Relaxed structures from a DFT study of interstitial C in Ge (Fd-3m)

They can include metastable forms, forms that only their symmetry keeps from distorting, and reference structures, such as a clean host or a free molecule. Many lattices were held, and may come from another functional.

A supercell with the defect (1 C and 64 Ge atoms, charge +1, net moment 1 μB), relaxed in r2SCAN:
65
Lattice="0 0 11.3609 0 -11.3609 0 11.3609 0 0" pbc="T T T"
Ge 3.554 -7.804 0.695
Ge 0.717 -4.967 0.695
Ge 6.383 -4.973 0.695
Ge 3.546 -2.136 0.694
Ge 6.335 -10.702 0.8
Ge 0.765 -10.599 0.801
Ge 9.282 -7.755 0.801
Ge 9.181 -2.185 0.801
Ge 4.945 -9.218 2.139
Ge 2.143 -6.378 2.116
Ge 7.796 -6.365 2.138
Ge 4.955 -3.564 2.115
Ge 10.665 -3.575 2.138
Ge 2.156 -0.724 2.138
Ge 10.687 -9.194 2.198
Ge 7.774 -0.746 2.197
Ge 3.55 -10.651 3.532
Ge 9.23 -10.651 3.54
Ge 6.374 -7.794 3.538
Ge 9.23 -4.969 3.531
Ge 0.728 -2.147 3.539
Ge 0.749 -7.771 3.582
Ge 3.55 -4.971 3.554
Ge 6.349 -2.17 3.579
Ge 7.801 -9.223 4.928
Ge 10.674 -6.325 4.95
Ge 7.784 -3.614 4.948
Ge 4.904 -0.737 4.949
Ge 10.66 -0.718 4.927
Ge 2.195 -9.206 4.95
Ge 4.967 -6.388 4.979
Ge 2.133 -3.554 4.98
Ge 0.788 -10.674 6.287
Ge 6.312 -10.63 6.285
Ge 9.207 -7.734 6.286
Ge 9.253 -2.207 6.285
Ge 3.578 -7.806 6.421
Ge 6.385 -4.997 6.419
Ge 0.714 -4.944 6.421
Ge 3.522 -2.137 6.421
Ge 10.797 -9.084 7.561
Ge 7.662 -0.858 7.561
Ge 4.999 -9.244 7.83
Ge 2.134 -6.387 7.822
Ge 7.824 -6.418 7.829
Ge 4.967 -3.555 7.822
Ge 10.637 -3.522 7.83
Ge 2.103 -0.698 7.83
Ge 9.228 -10.651 8.449
Ge 3.551 -10.651 9.227
Ge 0.711 -7.811 9.244
Ge 3.55 -4.971 9.243
Ge 9.231 -4.97 9.227
Ge 6.39 -2.132 9.245
Ge 6.517 -7.936 9.271
Ge 0.583 -2.003 9.272
C 9.229 -10.651 10.312
Ge 5.02 -6.44 10.631
Ge 10.645 -6.386 10.65
Ge 2.081 -3.5 10.631
Ge 4.966 -0.704 10.65
Ge 2.135 -9.237 10.65
Ge 7.817 -3.555 10.65
Ge 7.914 -9.334 10.916
Ge 10.547 -0.605 10.916

A supercell with the defect (1 C and 216 Ge atoms, charge +1, net moment 1 μB), relaxed in r2SCAN:
217
Lattice="0 0 17.0413 0 -17.0413 0 17.0413 0 0" pbc="T T T"
Ge 6.391 -16.332 0.705
Ge 3.548 -13.486 0.71
Ge 9.242 -13.499 0.706
Ge 0.718 -10.652 0.711
Ge 6.396 -10.651 0.706
Ge 12.078 -10.663 0.706
Ge 3.554 -7.808 0.706
Ge 9.232 -7.815 0.707
Ge 14.911 -7.812 0.705
Ge 0.703 -4.96 0.706
Ge 6.389 -4.973 0.707
Ge 12.066 -4.968 0.71
Ge 3.539 -2.125 0.705
Ge 9.232 -2.138 0.711
Ge 12.013 -16.378 0.816
Ge 0.77 -16.284 0.822
Ge 14.958 -13.434 0.817
Ge 14.863 -2.191 0.822
Ge 4.971 -14.909 2.126
Ge 2.135 -12.065 2.139
Ge 7.818 -12.068 2.121
Ge 4.977 -9.225 2.126
Ge 10.649 -9.238 2.121
Ge 16.331 -9.228 2.127
Ge 2.133 -6.381 2.119
Ge 7.806 -6.396 2.126
Ge 13.489 -6.391 2.126
Ge 4.962 -3.552 2.119
Ge 10.645 -3.554 2.139
Ge 7.807 -0.711 2.127
Ge 10.618 -14.902 2.176
Ge 16.358 -14.881 2.213
Ge 13.482 -12.038 2.175
Ge 16.338 -3.585 2.179
Ge 2.166 -0.717 2.179
Ge 13.459 -0.737 2.212
Ge 6.395 -13.488 3.538
Ge 3.56 -10.643 3.547
Ge 9.23 -10.65 3.546
Ge 0.715 -7.806 3.537
Ge 12.068 -7.815 3.538
Ge 3.553 -4.973 3.545
Ge 9.223 -4.98 3.547
Ge 6.386 -2.135 3.538
Ge 3.575 -16.324 3.572
Ge 9.21 -16.341 3.57
Ge 14.911 -16.332 3.578
Ge 0.739 -13.463 3.602
Ge 12.066 -13.486 3.569
Ge 14.921 -10.631 3.571
Ge 6.392 -7.811 3.551
Ge 14.903 -4.994 3.572
Ge 12.042 -2.158 3.603
Ge 0.717 -2.137 3.569
Ge 2.154 -14.904 4.993
Ge 7.799 -14.907 4.971
Ge 13.486 -14.906 4.985
Ge 4.981 -12.064 4.964
Ge 10.642 -12.062 4.976
Ge 16.337 -12.047 4.994
Ge 2.136 -9.219 4.963
Ge 7.811 -9.23 4.971
Ge 13.487 -9.219 4.972
Ge 4.97 -6.39 4.97
Ge 10.645 -6.4 4.964
Ge 16.335 -6.401 4.973
Ge 2.139 -3.559 4.976
Ge 7.799 -3.556 4.963
Ge 13.483 -3.573 4.993
Ge 4.982 -0.714 4.974
Ge 10.626 -0.716 4.994
Ge 16.336 -0.714 4.983
Ge 0.723 -16.332 6.389
Ge 6.393 -16.333 6.383
Ge 12.06 -16.332 6.39
Ge 3.576 -13.481 6.397
Ge 9.22 -13.486 6.385
Ge 14.913 -13.481 6.39
Ge 0.722 -10.627 6.396
Ge 6.395 -10.649 6.391
Ge 12.066 -10.641 6.385
Ge 3.553 -7.808 6.391
Ge 9.23 -7.814 6.391
Ge 14.914 -7.813 6.383
Ge 0.718 -4.983 6.385
Ge 6.388 -4.973 6.391
Ge 12.061 -4.995 6.397
Ge 3.563 -2.139 6.386
Ge 9.207 -2.142 6.397
Ge 14.912 -2.143 6.389
Ge 4.998 -14.904 7.806
Ge 10.634 -14.908 7.798
Ge 16.341 -14.902 7.796
Ge 2.148 -12.052 7.801
Ge 7.81 -12.067 7.817
Ge 13.488 -12.055 7.799
Ge 4.973 -9.228 7.811
Ge 10.647 -9.23 7.817
Ge 16.34 -9.203 7.806
Ge 2.133 -6.391 7.818
Ge 7.807 -6.393 7.81
Ge 13.484 -6.418 7.806
Ge 4.97 -3.554 7.818
Ge 10.632 -3.568 7.802
Ge 16.334 -3.565 7.798
Ge 2.144 -0.713 7.799
Ge 7.782 -0.719 7.806
Ge 13.482 -0.719 7.795
Ge 3.585 -16.339 9.198
Ge 9.196 -16.328 9.197
Ge 14.913 -16.333 9.191
Ge 0.726 -13.478 9.201
Ge 6.403 -13.488 9.244
Ge 12.055 -13.476 9.2
Ge 9.231 -10.651 9.235
Ge 3.56 -10.644 9.237
Ge 14.908 -10.617 9.197
Ge 0.716 -7.8 9.244
Ge 6.391 -7.811 9.232
Ge 12.068 -7.823 9.243
Ge 3.552 -4.972 9.236
Ge 9.223 -4.98 9.237
Ge 14.918 -5.006 9.198
Ge 0.727 -2.148 9.202
Ge 6.38 -2.136 9.244
Ge 12.058 -2.145 9.202
Ge 2.187 -14.889 10.586
Ge 13.484 -14.905 10.589
Ge 16.356 -12.011 10.584
Ge 13.468 -3.607 10.587
Ge 10.59 -0.735 10.584
Ge 16.337 -0.717 10.592
Ge 7.818 -14.913 10.664
Ge 4.978 -12.063 10.659
Ge 10.652 -12.072 10.654
Ge 2.139 -9.222 10.659
Ge 7.81 -9.23 10.654
Ge 13.494 -9.238 10.663
Ge 4.97 -6.391 10.655
Ge 10.643 -6.399 10.658
Ge 16.33 -6.381 10.665
Ge 7.801 -3.559 10.658
Ge 2.129 -3.549 10.655
Ge 4.962 -0.708 10.665
Ge 11.987 -16.312 11.942
Ge 14.892 -13.409 11.942
Ge 14.933 -2.211 11.95
Ge 0.789 -16.353 11.95
Ge 6.391 -16.332 12.075
Ge 3.559 -13.488 12.07
Ge 9.25 -13.496 12.083
Ge 12.077 -10.67 12.083
Ge 0.716 -10.643 12.07
Ge 6.4 -10.649 12.079
Ge 3.553 -7.802 12.08
Ge 9.229 -7.821 12.079
Ge 14.913 -7.811 12.075
Ge 0.705 -4.951 12.086
Ge 6.381 -4.974 12.08
Ge 12.067 -4.98 12.07
Ge 3.531 -2.125 12.085
Ge 9.222 -2.137 12.07
Ge 16.474 -14.759 13.229
Ge 13.338 -0.854 13.226
Ge 4.972 -14.907 13.495
Ge 10.676 -14.931 13.499
Ge 2.128 -12.072 13.493
Ge 7.822 -12.075 13.497
Ge 13.513 -12.095 13.498
Ge 4.972 -9.228 13.496
Ge 10.657 -9.241 13.497
Ge 16.335 -9.226 13.495
Ge 2.126 -6.378 13.498
Ge 7.808 -6.393 13.495
Ge 13.488 -6.392 13.494
Ge 4.957 -3.545 13.498
Ge 10.651 -3.549 13.493
Ge 16.313 -3.521 13.504
Ge 2.102 -0.691 13.504
Ge 7.807 -0.713 13.494
Ge 14.899 -16.321 14.127
Ge 3.55 -16.328 14.909
Ge 9.231 -16.335 14.908
Ge 12.214 -13.633 14.933
Ge 0.706 -13.492 14.925
Ge 6.395 -13.49 14.913
Ge 3.552 -10.651 14.91
Ge 9.276 -10.696 14.919
Ge 14.916 -10.651 14.909
Ge 0.713 -7.806 14.913
Ge 6.394 -7.814 14.917
Ge 12.071 -7.814 14.913
Ge 9.23 -4.973 14.91
Ge 14.909 -4.969 14.909
Ge 3.511 -4.931 14.923
Ge 6.387 -2.132 14.913
Ge 12.072 -2.126 14.924
Ge 0.569 -1.988 14.951
C 14.919 -16.342 15.991
Ge 2.13 -14.919 16.339
Ge 7.813 -14.912 16.331
Ge 4.971 -12.068 16.332
Ge 10.728 -12.15 16.321
Ge 16.323 -12.067 16.34
Ge 2.132 -9.228 16.331
Ge 7.831 -9.249 16.328
Ge 13.491 -9.234 16.331
Ge 4.954 -6.373 16.328
Ge 10.649 -6.391 16.332
Ge 16.329 -6.386 16.332
Ge 7.808 -3.551 16.331
Ge 2.053 -3.475 16.322
Ge 13.498 -3.549 16.338
Ge 4.965 -0.708 16.332
Ge 10.646 -0.701 16.339
Ge 13.599 -15.02 16.592
Ge 16.229 -0.608 16.615

A supercell with the defect (1 C and 64 Ge atoms, charge +1, net moment 1 μB), relaxed in HSE06 with r2SCAN's correction to the forces for the k-mesh:
65
Lattice="0 0 11.3504 0 -11.3504 0 11.3504 0 0" pbc="T T T"
Ge 3.553 -7.798 0.695
Ge 0.717 -4.964 0.697
Ge 6.379 -4.972 0.695
Ge 3.545 -2.136 0.695
Ge 6.333 -10.692 0.8
Ge 0.763 -10.593 0.797
Ge 9.275 -7.752 0.799
Ge 9.173 -2.182 0.798
Ge 4.941 -9.209 2.138
Ge 2.143 -6.371 2.117
Ge 7.79 -6.36 2.137
Ge 4.952 -3.561 2.116
Ge 10.654 -3.57 2.138
Ge 2.151 -0.722 2.137
Ge 10.678 -9.186 2.196
Ge 7.767 -0.745 2.196
Ge 3.546 -10.641 3.528
Ge 9.224 -10.642 3.536
Ge 6.37 -7.789 3.535
Ge 9.222 -4.966 3.528
Ge 0.727 -2.145 3.536
Ge 0.751 -7.766 3.579
Ge 3.549 -4.967 3.552
Ge 6.347 -2.17 3.577
Ge 2.193 -9.198 4.949
Ge 7.795 -9.215 4.925
Ge 10.666 -6.319 4.945
Ge 7.778 -3.611 4.948
Ge 4.899 -0.735 4.943
Ge 10.649 -0.717 4.926
Ge 4.964 -6.382 4.977
Ge 2.131 -3.549 4.977
Ge 0.788 -10.667 6.282
Ge 6.306 -10.62 6.278
Ge 9.199 -7.726 6.28
Ge 9.248 -2.207 6.281
Ge 3.577 -7.8 6.416
Ge 6.381 -4.995 6.415
Ge 0.716 -4.94 6.414
Ge 3.521 -2.135 6.415
Ge 10.792 -9.069 7.552
Ge 7.649 -0.862 7.55
Ge 4.995 -9.235 7.826
Ge 2.132 -6.38 7.816
Ge 7.816 -6.412 7.826
Ge 4.961 -3.551 7.817
Ge 10.629 -3.519 7.826
Ge 2.101 -0.697 7.826
Ge 9.217 -10.638 8.431
Ge 3.549 -10.642 9.22
Ge 0.713 -7.802 9.237
Ge 3.548 -4.967 9.236
Ge 9.224 -4.967 9.22
Ge 6.384 -2.132 9.237
Ge 6.515 -7.933 9.266
Ge 0.585 -2.004 9.265
C 9.221 -10.643 10.288
Ge 2.134 -9.228 10.643
Ge 5.015 -6.435 10.622
Ge 10.635 -6.379 10.643
Ge 7.809 -3.552 10.643
Ge 2.079 -3.498 10.624
Ge 4.961 -0.703 10.643
Ge 7.91 -9.329 10.905
Ge 10.534 -0.604 10.9

A supercell with the defect (1 C and 64 Ge atoms, charge +1, net moment 1 μB), relaxed in PBEsol with r2SCAN's correction to the forces for the k-mesh:
65
Lattice="0 0 11.4023 0 -11.4023 0 11.4023 0 0" pbc="T T T"
Ge 3.569 -7.832 0.696
Ge 0.723 -4.986 0.695
Ge 6.406 -4.995 0.695
Ge 3.56 -2.149 0.693
Ge 6.354 -10.745 0.805
Ge 0.772 -10.641 0.805
Ge 9.32 -7.78 0.806
Ge 9.214 -2.199 0.805
Ge 4.963 -9.244 2.148
Ge 2.153 -6.398 2.123
Ge 7.82 -6.387 2.148
Ge 4.974 -3.577 2.121
Ge 10.707 -3.589 2.147
Ge 2.165 -0.73 2.147
Ge 10.729 -9.226 2.206
Ge 7.801 -0.751 2.204
Ge 3.564 -10.692 3.543
Ge 9.266 -10.691 3.547
Ge 9.268 -4.989 3.543
Ge 0.757 -7.797 3.597
Ge 6.398 -7.822 3.556
Ge 3.564 -4.988 3.567
Ge 0.734 -2.158 3.554
Ge 6.372 -2.181 3.596
Ge 7.832 -9.258 4.946
Ge 10.696 -0.72 4.944
Ge 2.207 -9.236 4.971
Ge 4.983 -6.409 5.001
Ge 10.716 -6.344 4.972
Ge 2.141 -3.567 5.003
Ge 7.81 -3.634 4.97
Ge 4.917 -0.74 4.97
Ge 0.793 -10.718 6.306
Ge 6.333 -10.665 6.303
Ge 9.238 -7.76 6.305
Ge 9.292 -2.22 6.305
Ge 3.594 -7.832 6.451
Ge 0.719 -4.961 6.451
Ge 6.406 -5.019 6.45
Ge 3.534 -2.145 6.451
Ge 10.842 -9.106 7.581
Ge 7.681 -0.866 7.579
Ge 5.021 -9.276 7.862
Ge 2.14 -6.409 7.858
Ge 7.851 -6.444 7.863
Ge 4.984 -3.565 7.857
Ge 10.678 -3.527 7.863
Ge 2.103 -0.7 7.864
Ge 9.267 -10.694 8.47
Ge 3.564 -10.69 9.257
Ge 6.559 -7.983 9.31
Ge 0.715 -7.841 9.28
Ge 3.567 -4.992 9.281
Ge 9.267 -4.988 9.257
Ge 6.416 -2.139 9.279
Ge 0.574 -1.999 9.318
C 9.267 -10.695 10.343
Ge 2.144 -9.272 10.691
Ge 5.046 -6.472 10.663
Ge 10.683 -6.406 10.688
Ge 7.845 -3.57 10.69
Ge 2.082 -3.508 10.665
Ge 4.981 -0.706 10.687
Ge 7.963 -9.388 10.953
Ge 10.568 -0.593 10.958
